Computed properties of HfZrCu2 (P4mm)

This crystal was derived from HfZrAg2 (P4mm) by replacing Ag by Cu.

The geometry is from r2SCAN (our DFT code, 500 eV cutoff) under symmetry constraints. Values from the hybrid HSE06 (our DFT code) follow a separate relaxation.

Computing times, on virtual CPUs of a shared AMD EPYC server
Method | k-points | One run
r2SCAN (our DFT code) | 11×11×6 | 54 s on 1 CPU
LAK (VASP) | 11×11×6 | not given
HSE06 (our DFT code) | 9×9×5 | 50 s on 4 CPUs
One run is the wall time to compute the 4-atom cell from scratch, at fixed geometry with those k-points, plus any analysis of its bands, orbitals and charges, which differs between methods.

The plasma energy is the unscreened one, from the bands' slopes on the Fermi surface, which was sampled on a fine grid of its own, and not on the k-mesh. It is not the plasmon's energy, which is shifted by transitions between bands. Among metals that have been measured, Drude fits to optical data mostly come within 10% of such values for simple and noble metals. They are up to about 40% lower for transition metals and their compounds, and lower still for strongly correlated ones. The mean over directions is a root mean square. Spin-orbit coupling can matter with Hf: in tests on metals with 5d elements, it lowered the plasma energy by 5% typically and 17% at most. The resistivity is only the part that phonons cause in a perfect, ordered crystal, by the Boltzmann equation with harmonic phonons and no thermal expansion. In tests, half of 74 compounds measured 1.1 to 2 times r2SCAN's value, or 1.2 to 2.1 times PBEsol's, in part from their defects. A quarter measured more, carbides often several times as much, and a few about a third less than was computed. Spin-orbit coupling is left out, and can matter with Hf: in tests with Ta, W, Re, Ir and Pt, leaving it out put the resistivity 4 to 36% low. The mean over directions is the inverse of the mean conductivity, and is near a polycrystal's value. HSE06 tends to make a metal's bands too wide and its moments too large, so a GGA is often nearer to measurement.

The crystal is tetragonal (P4mm). Its primitive cell in JSON:
{"lattice_angstrom": [[3.2782, 0.0, 0.0], [0.0, 3.2782, 0.0], [0.0, 0.0, 6.327]], "species": ["Zr", "Cu", "Cu", "Hf"], "fractional": [[0.5, 0.5, 0.3004], [0.0, 0.0, 0.5495], [0.5, 0.5, 0.7431], [0.0, 0.0, 0.9815]]}

At 0 K, r2SCAN finds no imaginary vibration in a supercell of 128 atoms.

Property | r2SCAN | HSE06
Formation energy (eV/atom) | −0.142 | −0.139
Volume per atom (Å³) | 17.00 | 17.32
Resistivity from phonons at 300 K (mean over directions), in μΩ cm | 19.5 | n/a
Drude plasma energy (mean over directions), in eV | 4.81 | n/a

It has no band gap in r2SCAN. It has none in HSE06 either.